Relaxed structures: Ni3Zn3Sn2

A uniaxial stress strained Ni3Zn3Sn2 along [001]. Positive strain is tensile. Indices refer to the conventional cell of the ordered crystal (Pmm2). The atoms and the rest of the lattice relaxed, so that the only stress is the imposed one.

Ni3Zn3Sn2 (Pmm2), -2% uniaxial strain along [001], relaxed in PBE (VASP):
{"group": "Pmm2", "cell": {"a": 4.396, "b": 5.714, "c": 4.801}, "sites": [["Ni", "1c", 0.5, 0, 0.3223], ["Ni", "2g", 0, 0.2469, 0.1415], ["Sn", "1a", 0, 0, 0.6157], ["Sn", "1d", 0.5, 0.5, 0.3368], ["Zn", "1b", 0, 0.5, 0.7191], ["Zn", "2h", 0.5, 0.2291, 0.8616]]}

Ni3Zn3Sn2 (Pmm2), -1% uniaxial strain along [001], relaxed in PBE (VASP):
{"group": "Pmm2", "cell": {"a": 4.354, "b": 5.721, "c": 4.85}, "sites": [["Ni", "1c", 0.5, 0, 0.3178], ["Ni", "2g", 0, 0.2448, 0.1407], ["Sn", "1a", 0, 0, 0.6123], ["Sn", "1d", 0.5, 0.5, 0.3374], ["Zn", "1b", 0, 0.5, 0.7253], ["Zn", "2h", 0.5, 0.2295, 0.8628]]}

Ni3Zn3Sn2 (Pmm2), +1% uniaxial strain along [001], relaxed in PBE (VASP):
{"group": "Pmm2", "cell": {"a": 4.304, "b": 5.701, "c": 4.948}, "sites": [["Ni", "1c", 0.5, 0, 0.3094], ["Ni", "2g", 0, 0.2437, 0.1408], ["Sn", "1a", 0, 0, 0.6054], ["Sn", "1d", 0.5, 0.5, 0.3393], ["Zn", "1b", 0, 0.5, 0.7341], ["Zn", "2h", 0.5, 0.2304, 0.8651]]}

Ni3Zn3Sn2 (Pmm2), +2% uniaxial strain along [001], relaxed in PBE (VASP):
{"group": "Pmm2", "cell": {"a": 4.284, "b": 5.687, "c": 4.997}, "sites": [["Ni", "1c", 0.5, 0, 0.3052], ["Ni", "2g", 0, 0.244, 0.1414], ["Sn", "1a", 0, 0, 0.6019], ["Sn", "1d", 0.5, 0.5, 0.3401], ["Zn", "1b", 0, 0.5, 0.7377], ["Zn", "2h", 0.5, 0.2308, 0.8662]]}

Ni3Zn3Sn2 (Pmm2), +2% uniaxial strain along [001], other dimensions held, relaxed in PBE (VASP):
{"group": "Pmm2", "cell": {"a": 4.326, "b": 5.714, "c": 4.997}, "sites": [["Ni", "1c", 0.5, 0, 0.3068], ["Ni", "2g", 0, 0.243, 0.1401], ["Sn", "1a", 0, 0, 0.6017], ["Sn", "1d", 0.5, 0.5, 0.34], ["Zn", "1b", 0, 0.5, 0.7382], ["Zn", "2h", 0.5, 0.23, 0.8666]]}
